Relaxed structures: La5YSb6

Films of La5YSb6 with (010) faces were cut to different thicknesses. Each has the bulk's composition, and bare surfaces. Indices refer to the conventional cell of the ordered crystal (C2/m). On the cubic axes of the simpler crystal in which Y and La aren't told apart, (010) is of the type {110}. The in-plane lattice was held at the bulk's, and all atoms relaxed.

The (010) surface of La5YSb6 (C2/m), 6.8 Å film, relaxed in r2SCAN:
12
Lattice="7.9686 -0.0023 0 -2.6581 7.5122 0 0 0 17.5875" pbc="T T F"
Sb 5.267 1.813 6.488
Sb 0.043 5.697 6.488
La 0 0 6.632
La 2.655 3.755 6.632
Y 3.984 -0.001 8.794
Sb 1.375 1.844 8.794
La -1.329 3.756 8.794
Sb 3.935 5.666 8.794
La 0 0 10.955
La 2.655 3.755 10.955
Sb 5.267 1.813 11.099
Sb 0.043 5.697 11.099

The (010) surface of La5YSb6 (C2/m), 6.8 Å film, relaxed in PBEsol:
12
Lattice="7.8388 -0.0001 0 -2.6127 7.3865 0 0 0 17.5875" pbc="T T F"
Sb 5.178 1.778 6.526
Sb 0.048 5.608 6.526
La 0 0 6.654
La 2.613 3.693 6.654
Y 3.919 0 8.794
Sb 1.351 1.815 8.794
La -1.306 3.693 8.794
Sb 3.875 5.571 8.794
La 0 0 10.934
La 2.613 3.693 10.934
Sb 5.178 1.778 11.062
Sb 0.048 5.608 11.062

The (010) surface of La5YSb6 (C2/m), 13.6 Å film, relaxed in r2SCAN:
24
Lattice="7.9688 -0.0022 0 -2.6581 7.5119 0 0 0 24.3739" pbc="T T F"
Sb 5.267 1.814 6.452
Sb 0.044 5.696 6.452
La 0 0 6.622
La 2.655 3.755 6.628
La -1.329 3.756 8.63
Y 3.984 -0.001 8.65
Sb 1.374 1.837 8.738
Sb 3.936 5.672 8.738
Sb 5.294 1.847 10.984
Sb 0.017 5.663 10.984
La 0 0 11.131
La 2.655 3.755 11.104
La -1.329 3.756 13.242
La 3.984 -0.001 13.27
Sb 1.346 1.907 13.39
Sb 3.965 5.603 13.39
Sb 5.265 1.916 15.636
Sb 0.045 5.593 15.636
La 0 0 15.744
Y 2.655 3.755 15.724
La 3.984 -0.001 17.746
La -1.329 3.756 17.752
Sb 1.373 1.94 17.922
Sb 3.938 5.57 17.922

The (010) surface of La5YSb6 (C2/m), 13.6 Å film, relaxed in PBEsol:
24
Lattice="7.8388 -0.0001 0 -2.6127 7.3865 0 0 0 24.3739" pbc="T T F"
Sb 5.174 1.774 6.535
Sb 0.052 5.613 6.535
La 0 0 6.699
La 2.613 3.693 6.706
Y 3.919 0 8.743
La -1.306 3.693 8.701
Sb 1.349 1.809 8.805
Sb 3.877 5.578 8.805
Sb 5.208 1.82 10.993
Sb 0.018 5.566 10.993
La 0 0 11.147
La 2.613 3.693 11.118
La -1.306 3.693 13.227
La 3.919 0 13.256
Sb 1.324 1.873 13.381
Sb 3.902 5.514 13.381
Sb 5.183 1.884 15.569
Y 2.613 3.693 15.631
Sb 0.043 5.502 15.569
La 0 0 15.673
La 3.919 0 17.668
La -1.306 3.693 17.675
Sb 1.358 1.92 17.839
Sb 3.868 5.467 17.839

The (010) surface of La5YSb6 (C2/m), 20.4 Å film, relaxed in r2SCAN:
36
Lattice="7.9688 -0.0022 0 -2.6581 7.5119 0 0 0 31.1602" pbc="T T F"
Sb 5.265 1.813 6.381
Sb 0.046 5.697 6.381
La 0 0 6.552
La 2.655 3.755 6.561
Y 3.984 -0.001 8.611
La -1.329 3.756 8.59
Sb 1.373 1.836 8.674
Sb 3.938 5.674 8.674
Sb 5.292 1.842 10.924
Sb 0.018 5.667 10.924
La 2.655 3.755 11.021
La 0 0 11.054
La -1.329 3.756 13.246
La 3.984 -0.001 13.277
Sb 1.353 1.915 13.329
Sb 3.958 5.594 13.329
La 0 0 15.58
Sb 5.269 1.923 15.58
Y 2.655 3.755 15.58
Sb 0.042 5.587 15.58
Sb 1.353 1.915 17.831
Sb 3.958 5.594 17.831
La 3.984 -0.001 17.883
La -1.329 3.756 17.914
La 0 0 20.107
La 2.655 3.755 20.139
Sb 5.292 1.842 20.236
Sb 0.018 5.667 20.236
Y 3.984 -0.001 22.549
Sb 1.373 1.836 22.486
Sb 3.938 5.674 22.486
La -1.329 3.756 22.57
La 0 0 24.608
La 2.655 3.755 24.599
Sb 5.265 1.813 24.779
Sb 0.046 5.697 24.779

The (010) surface of La5YSb6 (C2/m), 20.4 Å film, relaxed in PBEsol:
36
Lattice="7.8388 -0.0001 0 -2.6127 7.3865 0 0 0 31.1602" pbc="T T F"
Sb 5.17 1.77 6.52
Sb 0.056 5.617 6.52
La 0 0 6.686
La 2.613 3.693 6.697
La -1.306 3.693 8.721
Y 3.919 0 8.763
Sb 1.347 1.806 8.797
Sb 3.879 5.58 8.797
Sb 5.206 1.816 10.995
Sb 0.02 5.57 10.995
La 0 0 11.135
La 2.613 3.693 11.095
La 3.919 0 13.321
La -1.306 3.693 13.286
Sb 1.333 1.885 13.368
Sb 3.893 5.502 13.368
La 0 0 15.58
Sb 5.187 1.891 15.58
Y 2.613 3.693 15.58
Sb 0.039 5.495 15.58
La 3.919 0 17.839
Sb 1.333 1.885 17.792
Sb 3.893 5.502 17.792
La -1.306 3.693 17.874
La 0 0 20.026
La 2.613 3.693 20.065
Sb 5.206 1.816 20.165
Sb 0.02 5.57 20.165
Y 3.919 0 22.397
Sb 1.347 1.806 22.363
La -1.306 3.693 22.44
Sb 3.879 5.58 22.363
La 0 0 24.474
La 2.613 3.693 24.463
Sb 5.17 1.77 24.64
Sb 0.056 5.617 24.64
